Hexagonal Zr5NiPb3 from first principles

The starting structure is that of Zr5CoSb3 (P63/mcm), with Co replaced by Ni, and Sb replaced by Pb.

Method
VASP relaxed the atoms and the lattice in PBE, with PBE PAW potentials (Ni_pv, Zr_sv, Pb_d), a 520 eV cutoff, Gaussian smearing of 0.1 eV and 4×4×5 k-points along the computed cell's own vectors. The spins are collinear and spin–orbit coupling is left out, so no moment has an orbital part. An atom's moment is the part within a sphere round it, so the atoms' moments needn't add up to the cell's.

Computing times, on virtual CPUs of a shared server
Method | k-points | Work | Runs | Total CPU time
PBE (VASP) | 4×4×5 | 1 cell of 18 atoms, relaxed | 4 | 2.2 h
A total includes any relaxation, mostly from another method's geometry, and further runs for band edges, spin states, other properties or references, whose cells and meshes can differ.

The PBE formation energy is against the pure elements, each relaxed by the same method, and has no fitted corrections. In a test on known compounds, such values lay typically 0.05 eV per atom from measured enthalpies, and over 0.18 in one case of ten. It doesn't show whether the crystal is stable against other compounds.

Structure
The crystal is hexagonal, P63/mcm (No. 193), with a = 8.777 Å, c = 5.931 Å. These and the sites are of the conventional cell, and the computed one has 18 atoms.

Element | Site | Position | Spin moment in PBE (μB)
Ni | 2b | 0, 0, 0 | 0.00
Zr | 6g | 0, 0.2485, 1/4 | 0.00
Zr | 4d | 1/3, 2/3, 0 | 0.00
Pb | 6g | 0, 0.6081, 1/4 | 0.00

Results
Net spin moment of the 18-atom cell: PBE gives 0.00 μB
Formation energy: PBE gives −0.325 eV/atom
Volume: PBE gives 21.99 Å³ per atom

In PBE the state given has no atom with a moment of 0.1 μB or more, and no gap or one of under 0.1 eV. Its spins started with sizes of 1.5 μB on Ni. The crystal was first relaxed from a start with parallel spins, and one other pattern of signs was then tried at that geometry. That ended with much the same moments as the first. An order that wasn't tried may lie lower. The relaxation kept the symmetry of the atoms and their starting spins. Any distortions of under 0.02 Å were then averaged out.